Crystal record: Zr4C3S (Cmmm)

This crystal was derived from Hf4C3O (Cmmm) by replacing O by S, then replacing Hf by Zr.

VASP relaxed the cell in r2SCAN, with PBE PAW potentials (C, S, Zr_sv), a 520 eV cutoff, Gaussian smearing of 0.1 eV. A copy was also relaxed with PBEsol (VASP) and the machine-learned potential SevenNet-0.

Computing times, on virtual CPUs of a shared AMD EPYC server
Method | k-points | One run
r2SCAN (VASP) | 6×6×10 | not given
r2SCAN (GPAW) | 6×6×10 | 4.8 min on 8 CPUs
PBEsol (VASP) | 6×6×10 | not given
mBEEF (VASP) | 6×6×10 | not given
revTPSS (VASP) | 6×6×10 | not given
SevenNet-0 | n/a | under 1 s on 1 CPU
One run is the wall time to compute the 8-atom cell from scratch, at fixed geometry with those k-points, plus any analysis of its bands, orbitals and charges, which differs between methods.

The formation energy's elemental references include diamond-cubic C and the S8 molecule. The density of states is a broadened average over interpolated bands, and can be 20% or more from the value at the Fermi level itself.

data_Zr4C3S
_symmetry_space_group_name_H-M 'Cmmm'
_symmetry_Int_Tables_number 65
_cell_length_a 6.927
_cell_length_b 9.7
_cell_length_c 3.397
_cell_angle_alpha 90
_cell_angle_beta 90
_cell_angle_gamma 90
loop_
_atom_site_label
_atom_site_fract_x
_atom_site_fract_y
_atom_site_fract_z
C1 0 0.5 0.5
C2 0.25 0.25 0
S1 0 0 0.5
Zr1 0.2772 0 0
Zr2 0 0.261 0.5

Property | r2SCAN | PBEsol | SevenNet-0
Formation energy (eV/atom) | −1.223 | −1.102 | −1.072
Volume per atom (Å³) | 14.26 | 13.88 | 14.24
Bulk modulus (GPa) | n/a | n/a | 219
Density of states within 0.4 eV of E_F (states/eV per atom) | 0.27 | 0.29 | n/a

It has no band gap in r2SCAN, and the states at the Fermi level are mainly Zr d.

At 0 K, SevenNet-0 finds no imaginary vibration in a supercell of 16 atoms.